Relaxed structures: SnGeSSe3

Biaxial strain was applied to SnGeSSe3 in the (0001) plane. Positive strain is tensile. The atoms and the rest of the lattice relaxed, so that the only stress is the imposed one.

SnGeSSe3 (P3m1), relaxed in HSE06+D3 (VASP):
{"group": "P3m1", "cell": {"a": 3.655, "c": 24.923}, "sites": [["Ge", "1a", 0, 0, 0.5028], ["Ge", "1a", 0, 0, 0.7494], ["S", "1b", "1/3", "2/3", 0.3153], ["S", "1b", "1/3", "2/3", 0.8019], ["Se", "1b", "1/3", "2/3", 0.0596], ["Se", "1b", "1/3", "2/3", 0.5613], ["Se", "1c", "2/3", "1/3", 0.1923], ["Se", "1c", "2/3", "1/3", 0.4445], ["Se", "1c", "2/3", "1/3", 0.6915], ["Se", "1c", "2/3", "1/3", 0.93], ["Sn", "1a", 0, 0, 0.2568], ["Sn", "1a", 0, 0, 0.9947]]}

SnGeSSe3 (P3m1), relaxed in rev-vdW-DF2 (VASP):
{"group": "P3m1", "cell": {"a": 3.712, "c": 23.842}, "sites": [["Ge", "1a", 0, 0, 0.5053], ["Ge", "1a", 0, 0, 0.7478], ["S", "1b", "1/3", "2/3", 0.3208], ["S", "1b", "1/3", "2/3", 0.8042], ["Se", "1b", "1/3", "2/3", 0.0616], ["Se", "1b", "1/3", "2/3", 0.5681], ["Se", "1c", "2/3", "1/3", 0.1896], ["Se", "1c", "2/3", "1/3", 0.4428], ["Se", "1c", "2/3", "1/3", 0.6857], ["Se", "1c", "2/3", "1/3", 0.9233], ["Sn", "1a", 0, 0, 0.2584], ["Sn", "1a", 0, 0, 0.9923]]}

SnGeSSe3 (P3m1), relaxed in BEEF-vdW (VASP):
{"group": "P3m1", "cell": {"a": 3.741, "c": 26.369}, "sites": [["Ge", "1a", 0, 0, 0.5032], ["Ge", "1a", 0, 0, 0.7492], ["S", "1b", "1/3", "2/3", 0.313], ["S", "1b", "1/3", "2/3", 0.8003], ["Se", "1b", "1/3", "2/3", 0.057], ["Se", "1b", "1/3", "2/3", 0.5602], ["Se", "1c", "2/3", "1/3", 0.1946], ["Se", "1c", "2/3", "1/3", 0.4465], ["Se", "1c", "2/3", "1/3", 0.693], ["Se", "1c", "2/3", "1/3", 0.9319], ["Sn", "1a", 0, 0, 0.2568], ["Sn", "1a", 0, 0, 0.9944]]}

SnGeSSe3 (P3m1), +0.8% biaxial strain in the (0001) plane, relaxed in HSE06+D3 (VASP):
{"group": "P3m1", "cell": {"a": 3.684, "c": 24.834}, "sites": [["Ge", "1a", 0, 0, 0.5031], ["Ge", "1a", 0, 0, 0.7491], ["S", "1b", "1/3", "2/3", 0.3154], ["S", "1b", "1/3", "2/3", 0.8015], ["Se", "1b", "1/3", "2/3", 0.0591], ["Se", "1b", "1/3", "2/3", 0.5615], ["Se", "1c", "2/3", "1/3", 0.1928], ["Se", "1c", "2/3", "1/3", 0.4449], ["Se", "1c", "2/3", "1/3", 0.6914], ["Se", "1c", "2/3", "1/3", 0.9298], ["Sn", "1a", 0, 0, 0.2571], ["Sn", "1a", 0, 0, 0.9943]]}

SnGeSSe3 (P3m1), +0.8% biaxial strain in the (0001) plane, relaxed in rev-vdW-DF2 (VASP):
{"group": "P3m1", "cell": {"a": 3.741, "c": 23.596}, "sites": [["Ge", "1a", 0, 0, 0.5064], ["Ge", "1a", 0, 0, 0.7467], ["S", "1b", "1/3", "2/3", 0.3216], ["S", "1b", "1/3", "2/3", 0.8034], ["Se", "1b", "1/3", "2/3", 0.0615], ["Se", "1b", "1/3", "2/3", 0.5697], ["Se", "1c", "2/3", "1/3", 0.1898], ["Se", "1c", "2/3", "1/3", 0.4435], ["Se", "1c", "2/3", "1/3", 0.6842], ["Se", "1c", "2/3", "1/3", 0.9226], ["Sn", "1a", 0, 0, 0.2589], ["Sn", "1a", 0, 0, 0.9918]]}

SnGeSSe3 (P3m1), +0.8% biaxial strain in the (0001) plane, relaxed in r2SCAN+D3(BJ) (VASP):
{"group": "P3m1", "cell": {"a": 3.701, "c": 24.189}, "sites": [["Ge", "1a", 0, 0, 0.503], ["Ge", "1a", 0, 0, 0.7489], ["S", "1b", "1/3", "2/3", 0.3178], ["S", "1b", "1/3", "2/3", 0.8035], ["Se", "1b", "1/3", "2/3", 0.061], ["Se", "1b", "1/3", "2/3", 0.5636], ["Se", "1c", "2/3", "1/3", 0.1911], ["Se", "1c", "2/3", "1/3", 0.4427], ["Se", "1c", "2/3", "1/3", 0.6891], ["Se", "1c", "2/3", "1/3", 0.9275], ["Sn", "1a", 0, 0, 0.2576], ["Sn", "1a", 0, 0, 0.9941]]}

SnGeSSe3 (P3m1), +0.8% biaxial strain in the (0001) plane, relaxed in BEEF-vdW (VASP):
{"group": "P3m1", "cell": {"a": 3.772, "c": 26.128}, "sites": [["Ge", "1a", 0, 0, 0.5042], ["Ge", "1a", 0, 0, 0.7474], ["S", "1b", "1/3", "2/3", 0.3143], ["S", "1b", "1/3", "2/3", 0.7986], ["Se", "1b", "1/3", "2/3", 0.0569], ["Se", "1b", "1/3", "2/3", 0.5614], ["Se", "1c", "2/3", "1/3", 0.1956], ["Se", "1c", "2/3", "1/3", 0.4472], ["Se", "1c", "2/3", "1/3", 0.6909], ["Se", "1c", "2/3", "1/3", 0.9314], ["Sn", "1a", 0, 0, 0.258], ["Sn", "1a", 0, 0, 0.994]]}

SnGeSSe3 (P3m1), +1.6% biaxial strain in the (0001) plane, relaxed in HSE06+D3 (VASP):
{"group": "P3m1", "cell": {"a": 3.713, "c": 24.664}, "sites": [["Ge", "1a", 0, 0, 0.5035], ["Ge", "1a", 0, 0, 0.7493], ["S", "1b", "1/3", "2/3", 0.3152], ["S", "1b", "1/3", "2/3", 0.8017], ["Se", "1b", "1/3", "2/3", 0.0587], ["Se", "1b", "1/3", "2/3", 0.562], ["Se", "1c", "2/3", "1/3", 0.1925], ["Se", "1c", "2/3", "1/3", 0.4452], ["Se", "1c", "2/3", "1/3", 0.6916], ["Se", "1c", "2/3", "1/3", 0.9293], ["Sn", "1a", 0, 0, 0.2569], ["Sn", "1a", 0, 0, 0.9939]]}

SnGeSSe3 (P3m1), +1.6% biaxial strain in the (0001) plane, relaxed in rev-vdW-DF2 (VASP) (doubtful: it relaxed to a cell whose proportions differ from the given one's by over 8%):
{"group": "P3m1", "cell": {"a": 3.771, "c": 22.976}, "sites": [["Ge", "1a", 0, 0, 0.5096], ["Ge", "1a", 0, 0, 0.7438], ["S", "1b", "1/3", "2/3", 0.3248], ["S", "1b", "1/3", "2/3", 0.8012], ["Se", "1b", "1/3", "2/3", 0.0609], ["Se", "1b", "1/3", "2/3", 0.5746], ["Se", "1c", "2/3", "1/3", 0.1901], ["Se", "1c", "2/3", "1/3", 0.4459], ["Se", "1c", "2/3", "1/3", 0.6797], ["Se", "1c", "2/3", "1/3", 0.9189], ["Sn", "1a", 0, 0, 0.2607], ["Sn", "1a", 0, 0, 0.9899]]}

SnGeSSe3 (P3m1), +1.6% biaxial strain in the (0001) plane, relaxed in r2SCAN+D3(BJ) (VASP):
{"group": "P3m1", "cell": {"a": 3.731, "c": 24.007}, "sites": [["Ge", "1a", 0, 0, 0.5045], ["Ge", "1a", 0, 0, 0.7485], ["S", "1b", "1/3", "2/3", 0.318], ["S", "1b", "1/3", "2/3", 0.8031], ["Se", "1b", "1/3", "2/3", 0.0599], ["Se", "1b", "1/3", "2/3", 0.5652], ["Se", "1c", "2/3", "1/3", 0.1912], ["Se", "1c", "2/3", "1/3", 0.444], ["Se", "1c", "2/3", "1/3", 0.6886], ["Se", "1c", "2/3", "1/3", 0.9263], ["Sn", "1a", 0, 0, 0.2577], ["Sn", "1a", 0, 0, 0.993]]}

SnGeSSe3 (P3m1), +1.6% biaxial strain in the (0001) plane, relaxed in BEEF-vdW (VASP):
{"group": "P3m1", "cell": {"a": 3.802, "c": 25.817}, "sites": [["Ge", "1a", 0, 0, 0.5069], ["Ge", "1a", 0, 0, 0.7461], ["S", "1b", "1/3", "2/3", 0.3146], ["S", "1b", "1/3", "2/3", 0.7976], ["Se", "1b", "1/3", "2/3", 0.0559], ["Se", "1b", "1/3", "2/3", 0.5646], ["Se", "1c", "2/3", "1/3", 0.1952], ["Se", "1c", "2/3", "1/3", 0.4495], ["Se", "1c", "2/3", "1/3", 0.6893], ["Se", "1c", "2/3", "1/3", 0.9296], ["Sn", "1a", 0, 0, 0.258], ["Sn", "1a", 0, 0, 0.9926]]}

SnGeSSe3 (P3m1), +2.4% biaxial strain in the (0001) plane, relaxed in HSE06+D3 (VASP):
{"group": "P3m1", "cell": {"a": 3.742, "c": 24.476}, "sites": [["Ge", "1a", 0, 0, 0.5038], ["Ge", "1a", 0, 0, 0.7491], ["S", "1b", "1/3", "2/3", 0.3153], ["S", "1b", "1/3", "2/3", 0.8016], ["Se", "1b", "1/3", "2/3", 0.0587], ["Se", "1b", "1/3", "2/3", 0.5624], ["Se", "1c", "2/3", "1/3", 0.1925], ["Se", "1c", "2/3", "1/3", 0.4453], ["Se", "1c", "2/3", "1/3", 0.6913], ["Se", "1c", "2/3", "1/3", 0.9291], ["Sn", "1a", 0, 0, 0.257], ["Sn", "1a", 0, 0, 0.9938]]}

SnGeSSe3 (P3m1), +2.4% biaxial strain in the (0001) plane, relaxed in rev-vdW-DF2 (VASP) (doubtful: it relaxed to a cell whose proportions differ from the given one's by over 8%):
{"group": "P3m1", "cell": {"a": 3.801, "c": 22.654}, "sites": [["Ge", "1a", 0, 0, 0.511], ["Ge", "1a", 0, 0, 0.7423], ["S", "1b", "1/3", "2/3", 0.3262], ["S", "1b", "1/3", "2/3", 0.7999], ["Se", "1b", "1/3", "2/3", 0.0608], ["Se", "1b", "1/3", "2/3", 0.5769], ["Se", "1c", "2/3", "1/3", 0.1904], ["Se", "1c", "2/3", "1/3", 0.4471], ["Se", "1c", "2/3", "1/3", 0.6774], ["Se", "1c", "2/3", "1/3", 0.9175], ["Sn", "1a", 0, 0, 0.2615], ["Sn", "1a", 0, 0, 0.9891]]}

SnGeSSe3 (P3m1), +2.4% biaxial strain in the (0001) plane, relaxed in r2SCAN+D3(BJ) (VASP):
{"group": "P3m1", "cell": {"a": 3.76, "c": 23.808}, "sites": [["Ge", "1a", 0, 0, 0.5047], ["Ge", "1a", 0, 0, 0.7482], ["S", "1b", "1/3", "2/3", 0.3186], ["S", "1b", "1/3", "2/3", 0.8028], ["Se", "1b", "1/3", "2/3", 0.0597], ["Se", "1b", "1/3", "2/3", 0.5657], ["Se", "1c", "2/3", "1/3", 0.1915], ["Se", "1c", "2/3", "1/3", 0.4441], ["Se", "1c", "2/3", "1/3", 0.6881], ["Se", "1c", "2/3", "1/3", 0.9257], ["Sn", "1a", 0, 0, 0.2582], ["Sn", "1a", 0, 0, 0.9926]]}

SnGeSSe3 (P3m1), +2.4% biaxial strain in the (0001) plane, relaxed in BEEF-vdW (VASP):
{"group": "P3m1", "cell": {"a": 3.832, "c": 25.48}, "sites": [["Ge", "1a", 0, 0, 0.5108], ["Ge", "1a", 0, 0, 0.7418], ["S", "1b", "1/3", "2/3", 0.3166], ["S", "1b", "1/3", "2/3", 0.7937], ["Se", "1b", "1/3", "2/3", 0.0554], ["Se", "1b", "1/3", "2/3", 0.569], ["Se", "1c", "2/3", "1/3", 0.1962], ["Se", "1c", "2/3", "1/3", 0.4528], ["Se", "1c", "2/3", "1/3", 0.6845], ["Se", "1c", "2/3", "1/3", 0.9281], ["Sn", "1a", 0, 0, 0.2595], ["Sn", "1a", 0, 0, 0.9916]]}

SnGeSSe3 (P3m1), +2.4% biaxial strain in the (0001) plane, other dimensions held, relaxed in HSE06+D3 (VASP):
{"group": "P3m1", "cell": {"a": 3.742, "c": 24.915}, "sites": [["Ge", "1a", 0, 0, 0.5036], ["Ge", "1a", 0, 0, 0.7494], ["S", "1b", "1/3", "2/3", 0.3142], ["S", "1b", "1/3", "2/3", 0.801], ["Se", "1b", "1/3", "2/3", 0.0576], ["Se", "1b", "1/3", "2/3", 0.5612], ["Se", "1c", "2/3", "1/3", 0.1935], ["Se", "1c", "2/3", "1/3", 0.4461], ["Se", "1c", "2/3", "1/3", 0.6926], ["Se", "1c", "2/3", "1/3", 0.9302], ["Sn", "1a", 0, 0, 0.2569], ["Sn", "1a", 0, 0, 0.9938]]}

SnGeSSe3 (P3m1), +2.4% biaxial strain in the (0001) plane, other dimensions held, relaxed in rev-vdW-DF2 (VASP):
{"group": "P3m1", "cell": {"a": 3.801, "c": 23.862}, "sites": [["Ge", "1a", 0, 0, 0.5156], ["Ge", "1a", 0, 0, 0.7371], ["S", "1b", "1/3", "2/3", 0.3225], ["S", "1b", "1/3", "2/3", 0.792], ["Se", "1b", "1/3", "2/3", 0.0584], ["Se", "1b", "1/3", "2/3", 0.5786], ["Se", "1c", "2/3", "1/3", 0.1933], ["Se", "1c", "2/3", "1/3", 0.4543], ["Se", "1c", "2/3", "1/3", 0.675], ["Se", "1c", "2/3", "1/3", 0.9222], ["Sn", "1a", 0, 0, 0.261], ["Sn", "1a", 0, 0, 0.9901]]}

SnGeSSe3 (P3m1), +2.4% biaxial strain in the (0001) plane, other dimensions held, relaxed in r2SCAN+D3(BJ) (VASP):
{"group": "P3m1", "cell": {"a": 3.76, "c": 24.403}, "sites": [["Ge", "1a", 0, 0, 0.5043], ["Ge", "1a", 0, 0, 0.7479], ["S", "1b", "1/3", "2/3", 0.3172], ["S", "1b", "1/3", "2/3", 0.8014], ["Se", "1b", "1/3", "2/3", 0.0589], ["Se", "1b", "1/3", "2/3", 0.5639], ["Se", "1c", "2/3", "1/3", 0.193], ["Se", "1c", "2/3", "1/3", 0.4449], ["Se", "1c", "2/3", "1/3", 0.6892], ["Se", "1c", "2/3", "1/3", 0.9279], ["Sn", "1a", 0, 0, 0.2582], ["Sn", "1a", 0, 0, 0.9933]]}

SnGeSSe3 (P3m1), +2.4% biaxial strain in the (0001) plane, other dimensions held, relaxed in BEEF-vdW (VASP):
{"group": "P3m1", "cell": {"a": 3.832, "c": 26.265}, "sites": [["Ge", "1a", 0, 0, 0.5036], ["Ge", "1a", 0, 0, 0.7488], ["S", "1b", "1/3", "2/3", 0.3126], ["S", "1b", "1/3", "2/3", 0.7993], ["Se", "1b", "1/3", "2/3", 0.0558], ["Se", "1b", "1/3", "2/3", 0.56], ["Se", "1c", "2/3", "1/3", 0.1958], ["Se", "1c", "2/3", "1/3", 0.4473], ["Se", "1c", "2/3", "1/3", 0.6932], ["Se", "1c", "2/3", "1/3", 0.9323], ["Sn", "1a", 0, 0, 0.2572], ["Sn", "1a", 0, 0, 0.994]]}
